Relaxed structures: BeSe

A uniaxial stress strained BeSe along [111]. Positive strain is tensile. The atoms and the rest of the lattice relaxed, so that the only stress is the imposed one.

BeSe (F-43m), relaxed in PBE+D3(BJ) (VASP):
{"group": "F-43m", "cell": {"a": 5.113}, "sites": [["Be", "4a", 0, 0, 0], ["Se", "4d", 0.25, 0.25, 0.75]]}

BeSe (F-43m), -1.2% uniaxial strain along [111], relaxed in PBEsol (Quantum ESPRESSO):
{"group": "R3m", "cell": {"a": 3.635, "c": 8.777}, "sites": [["Be", "3a", 0, 0, 0.9994], ["Se", "3a", 0, 0, 0.2506]]}

BeSe (F-43m), -1.2% uniaxial strain along [111], relaxed in PBE+D3(BJ) (VASP):
{"group": "R3m", "cell": {"a": 3.623, "c": 8.749}, "sites": [["Be", "3a", 0, 0, 0.0006], ["Se", "3a", 0, 0, 0.7494]]}

BeSe (F-43m), -1.2% uniaxial strain along [111], relaxed in rSCAN (VASP):
{"group": "R3m", "cell": {"a": 3.653, "c": 8.824}, "sites": [["Be", "3a", 0, 0, 0.9995], ["Se", "3a", 0, 0, 0.2505]]}

BeSe (F-43m), -2.4% uniaxial strain along [111], relaxed in PBEsol (Quantum ESPRESSO):
{"group": "R3m", "cell": {"a": 3.643, "c": 8.671}, "sites": [["Be", "3a", 0, 0, 0.9987], ["Se", "3a", 0, 0, 0.2513]]}

BeSe (F-43m), -2.4% uniaxial strain along [111], relaxed in PBE+D3(BJ) (VASP):
{"group": "R3m", "cell": {"a": 3.63, "c": 8.643}, "sites": [["Be", "3a", 0, 0, 0.9987], ["Se", "3a", 0, 0, 0.2513]]}

BeSe (F-43m), -2.4% uniaxial strain along [111], relaxed in rSCAN (VASP):
{"group": "R3m", "cell": {"a": 3.661, "c": 8.717}, "sites": [["Be", "3a", 0, 0, 0.9989], ["Se", "3a", 0, 0, 0.2511]]}

BeSe (F-43m), -3.6% uniaxial strain along [111], relaxed in PBEsol (Quantum ESPRESSO):
{"group": "R3m", "cell": {"a": 3.652, "c": 8.564}, "sites": [["Be", "3a", 0, 0, 0.002], ["Se", "3a", 0, 0, 0.748]]}

BeSe (F-43m), -3.6% uniaxial strain along [111], relaxed in PBE+D3(BJ) (VASP):
{"group": "R3m", "cell": {"a": 3.639, "c": 8.537}, "sites": [["Be", "3a", 0, 0, 0.9979], ["Se", "3a", 0, 0, 0.2521]]}

BeSe (F-43m), -3.6% uniaxial strain along [111], relaxed in rSCAN (VASP):
{"group": "R3m", "cell": {"a": 3.669, "c": 8.61}, "sites": [["Be", "3a", 0, 0, 0.9982], ["Se", "3a", 0, 0, 0.2518]]}

BeSe (F-43m), -3.6% uniaxial strain along [111], other dimensions held, relaxed in PBEsol (Quantum ESPRESSO):
{"group": "R3m", "cell": {"a": 3.627, "c": 8.564}, "sites": [["Be", "3a", 0, 0, 0.0018], ["Se", "3a", 0, 0, 0.7482]]}

BeSe (F-43m), -3.6% uniaxial strain along [111], other dimensions held, relaxed in PBE+D3(BJ) (VASP):
{"group": "R3m", "cell": {"a": 3.615, "c": 8.537}, "sites": [["Be", "3a", 0, 0, 0.0018], ["Se", "3a", 0, 0, 0.7482]]}

BeSe (F-43m), -3.6% uniaxial strain along [111], other dimensions held, relaxed in rSCAN (VASP):
{"group": "R3m", "cell": {"a": 3.646, "c": 8.61}, "sites": [["Be", "3a", 0, 0, 0.9985], ["Se", "3a", 0, 0, 0.2515]]}
